Computed properties of Sr2CoO2ClI (I4mm)

Sr2CoO2ClI was built from Sr2CuO2ClI (I4mm) by replacing Cu by Co.

Structure relaxed by r2SCAN in the program VASP. Relaxed separately: PBEsol (VASP) and the machine-learned potential PET-OMat-S.

Computing times, on virtual CPUs of a shared Intel Xeon server
Method | k-points | One run
r2SCAN (VASP) | 9×9×9 | not given
PBEsol (VASP) | 9×9×9 | not given
OFR2 (VASP) | 9×9×9 | not given
HSE06 (VASP) | 8×8×8 | not given
PET-OMat-S | n/a | under 1 s on 1 CPU
PBEsol+DMFT (w2dynamics) | 8×8×8 | 8.5 min on 8 CPUs
One run is the wall time to compute the 7-atom cell from scratch, at fixed geometry with those k-points, plus any analysis of its bands, orbitals and charges, which differs between methods. HSE06 (VASP) takes its exact exchange from every second k-point along each axis. DMFT's k-points and times are for primitive cells, which can have fewer atoms, and one run covers its bands and all the iterations of its loop.

r2SCAN tends to overstate a metal's moments. r2SCAN often misses the gap of magnetic compounds like this one. The formation energy's elemental references include the I2 molecule. The density of states is a broadened average over interpolated bands, and can be 20% or more from the value at the Fermi level itself. Bulk Sr2CoO2ClI was computed with parallel spins. At its relaxed geometry under PBEsol, one antiparallel start ends about 115 meV per magnetic atom higher, and no other order was tried. That test may not hold for r2SCAN, which finds much larger moments.

The crystal is tetragonal (I4mm). Its primitive cell in extended XYZ format, in Å:
7
Lattice="0 -4.0658 0 -4.0658 0 0 2.0329 -2.0329 -8.809" pbc="T T T"
O -2.033 -4.066 -7.227
O 0 -2.033 -7.227
Cl 0 -4.066 -4.551
Co 0 -4.066 -7.141
Sr -2.033 -2.033 -8.805
Sr -2.033 -2.033 -5.541
I -2.033 -2.033 -1.781

Property | r2SCAN | PBEsol | PET-OMat-S
Formation energy (eV/atom) | −2.277 | −2.003 | n/a
Spin moment per atom (μB) | 0.40 | 0.32 | n/a
Volume per atom (Å³) | 20.80 | 19.77 | 21.64
Bulk modulus (GPa) | n/a | n/a | 35
Density of states at E_F (states/eV per atom) | 0.09 | 0.45 | n/a

It has no band gap in r2SCAN, and the states at the Fermi level are mainly Co d. Local-orbital LDA in the program SIESTA disagrees on the density of states at E_F, giving 0.80 states/eV per atom. Dynamical mean-field theory (PBEsol+DMFT in w2dynamics; U = 8.1 eV and J = 0.88 eV on Co d; a static U of 4 eV on Cl p and 3 eV on I p and 8 eV on O p) describes the paramagnet at 600 K. Such results depend on U and J, and a gap is typically 0.6 eV off. The paramagnet is an insulator, whose states are 62% Co d just below the gap and 93% just above. It has a gap of about 3.1 eV and unscreened d moments of up to 2.9 μB.

At 0 K, PET-OMat-S finds no imaginary vibration in a supercell of 28 atoms.